Relaxed structures: Pd6Ge2Si

Films of Pd6Ge2Si with (10-10) faces were cut to different thicknesses. Each has the bulk's composition, and bare surfaces. Indices refer to the conventional cell of the ordered crystal (P-62m). The in-plane lattice was held at the bulk's, and all atoms relaxed.

The (10-10) surface of Pd6Ge2Si (P-62m), 5.8 Å film, relaxed in PBE (Quantum ESPRESSO):
9
Lattice="6.6984 0 0 0 3.4899 0 0 0 17.5345" pbc="T T F"
Pd 1.843 1.745 6.656
Ge 0.035 0 6.863
Pd 4.243 0 7.232
Pd 1.753 0 8.767
Si 3.46 1.745 8.767
Pd 5.989 1.745 8.767
Pd 4.243 0 10.302
Ge 0.035 0 10.671
Pd 1.843 1.745 10.879

The (10-10) surface of Pd6Ge2Si (P-62m), 11.6 Å film, relaxed in PBE (Quantum ESPRESSO):
18
Lattice="6.6984 0 0 0 3.4899 0 0 0 23.3437" pbc="T T F"
Pd 1.786 1.745 6.718
Ge 6.674 0 6.838
Pd 4.172 0 7.217
Si 3.392 1.745 8.704
Pd 5.984 1.745 8.687
Pd 1.662 0 8.877
Pd 4.276 0 10.233
Ge 0.042 0 10.727
Pd 2.154 1.745 11.102
Pd 5.503 1.745 12.242
Ge 3.391 0 12.616
Pd 0.926 0 13.11
Pd 5.011 0 14.466
Si 0.043 1.745 14.64
Pd 2.635 1.745 14.657
Pd 0.823 0 16.126
Ge 3.325 0 16.506
Pd 5.135 1.745 16.626

The (10-10) surface of Pd6Ge2Si (P-62m), 17.4 Å film, relaxed in PBE (Quantum ESPRESSO):
27
Lattice="6.6984 0 0 0 3.4899 0 0 0 29.1529" pbc="T T F"
Pd 1.767 1.745 6.719
Ge 6.654 0 6.852
Pd 4.15 0 7.236
Si 3.369 1.745 8.724
Pd 5.964 1.745 8.699
Pd 1.64 0 8.876
Pd 4.263 0 10.245
Ge 0.022 0 10.731
Pd 2.136 1.745 11.09
Pd 5.43 1.745 12.299
Ge 3.391 0 12.641
Pd 0.902 0 13.081
Pd 5.008 0 14.576
Si 0.039 1.745 14.576
Pd 2.66 1.745 14.576
Pd 0.902 0 16.072
Ge 3.391 0 16.512
Pd 5.43 1.745 16.854
Pd 2.136 1.745 18.063
Ge 0.022 0 18.422
Pd 4.263 0 18.908
Pd 1.64 0 20.277
Si 3.369 1.745 20.429
Pd 5.964 1.745 20.454
Pd 4.15 0 21.916
Ge 6.654 0 22.301
Pd 1.767 1.745 22.434
